Relaxed structures: CrMnTe2

Films of CrMnTe2 with (11-20) faces were cut to different thicknesses. Each has the bulk's composition, and bare surfaces. The in-plane lattice was held at the bulk's, and all atoms relaxed.

CrMnTe2 (P-3m1), spin-polarized, relaxed in PBEsol (VASP):
{"group": "P-3m1", "cell": {"a": 4.086, "c": 5.799}, "sites": [["Cr", "1b", 0, 0, 0.5], ["Mn", "1a", 0, 0, 0], ["Te", "2d", "1/3", "2/3", 0.2556]]}

The (11-20) surface of CrMnTe2 (P-3m1), 4.1 Å film, spin-polarized, relaxed in PBEsol (VASP):
8
Lattice="5.7997 0 0 0 7.0774 0 0 0 15.0385" pbc="T T F"
Te 4.332 1.769 6.124
Te 1.468 5.308 6.124
Mn 0 0 7.519
Cr 2.9 0 7.519
Mn 0 3.539 7.519
Cr 2.9 3.539 7.519
Te 1.468 1.769 8.914
Te 4.332 5.308 8.914

The (11-20) surface of CrMnTe2 (P-3m1), 6.1 Å film, spin-polarized, relaxed in PBEsol (VASP):
12
Lattice="5.7997 0 0 0 7.0774 0 0 0 17.077" pbc="T T F"
Te 4.333 1.288 6.445
Te 1.467 5.79 6.445
Cr 2.9 3.539 6.695
Mn 0 3.539 6.776
Mn 0 0 8.539
Cr 2.9 0 8.539
Te 1.486 2.256 8.539
Te 4.314 4.821 8.539
Mn 0 3.539 10.301
Cr 2.9 3.539 10.382
Te 4.333 1.288 10.632
Te 1.467 5.79 10.632

The (11-20) surface of CrMnTe2 (P-3m1), 8.2 Å film, spin-polarized, relaxed in PBEsol (VASP):
16
Lattice="5.7997 0 0 0 7.0774 0 0 0 19.1155" pbc="T T F"
Te 4.325 1.332 6.341
Te 1.475 5.745 6.341
Mn 0 3.539 6.838
Cr 2.9 3.539 6.822
Mn 0 0 8.287
Cr 2.9 0 8.372
Te 1.469 2.314 8.709
Te 4.33 4.763 8.709
Te 4.33 1.224 10.407
Te 1.469 5.853 10.407
Cr 2.9 3.539 10.744
Mn 0 3.539 10.829
Mn 0 0 12.277
Cr 2.9 0 12.293
Te 1.475 2.207 12.774
Te 4.325 4.871 12.774
